Relaxed structures: HfTi2VO8

One point defect at a time was put into HfTi2VO8: O vacancy (site 4 of 4); Ti vacancy (site 2 of 2). The perfect cell has 24 atoms. Its lattice was held, and the atoms relaxed.

A neutral O vacancy (site 4 of 4) in HfTi2VO8 (Cmm2), 24-atom cell, spin-polarized, relaxed in r2SCAN:
23
Lattice="0 -6.4878 0 -6.5727 0 0 3.2864 3.2439 -6.0709" pbc="T T T"
Hf -3.2 0 -6.066
O -1.959 -3.244 -6.014
O 2.104 -3.244 -6.007
V 0.174 0 -4.752
O -0.032 -1.919 -4.476
O -0.032 1.919 -4.476
V -3.261 -3.244 -4.428
O -3.267 -1.266 -4.429
O -3.267 1.266 -4.429
Ti -0.056 -3.244 -3.066
Ti -3.689 0 -3.051
O -4.644 -3.244 -2.982
O -1.971 -3.244 -3.009
O 1.09 0 -2.989
O -3.238 -5.232 -1.652
Ti -3.34 -3.244 -1.657
O -3.238 -1.256 -1.652
O -0.057 -4.598 -1.579
O -0.057 -1.89 -1.579
Ti 0.156 0 -1.263
O -4.485 -3.244 -0.121
O -1.999 -3.244 -0.108
Hf -3.172 0 -0.013

A neutral O vacancy (site 4 of 4) in HfTi2VO8 (Cmm2), 24-atom cell, spin-polarized, relaxed in PBEsol:
23
Lattice="0 -6.5079 0 -6.5799 0 0 3.29 3.2539 -5.9969" pbc="T T T"
Hf -3.173 0 -5.989
O -1.969 -3.254 -5.869
O 2.096 -3.254 -5.937
V 0.209 0 -4.728
V -3.285 -3.254 -4.359
O -0.011 -1.895 -4.426
O -3.292 -1.284 -4.371
O -3.292 1.284 -4.371
O -0.011 1.895 -4.426
O -4.645 -3.254 -2.991
O -1.968 -3.254 -2.999
Ti -0.038 -3.254 -3.026
Ti -3.73 0 -3.02
O 1.032 0 -2.981
Ti -3.317 -3.254 -1.655
O -3.286 -5.244 -1.631
O -3.286 -1.264 -1.631
O -0.029 -4.61 -1.55
O -0.029 -1.898 -1.55
Ti 0.167 0 -1.23
O -4.462 -3.254 -0.062
O -1.982 -3.254 -0.134
Hf -3.186 0 -0.013
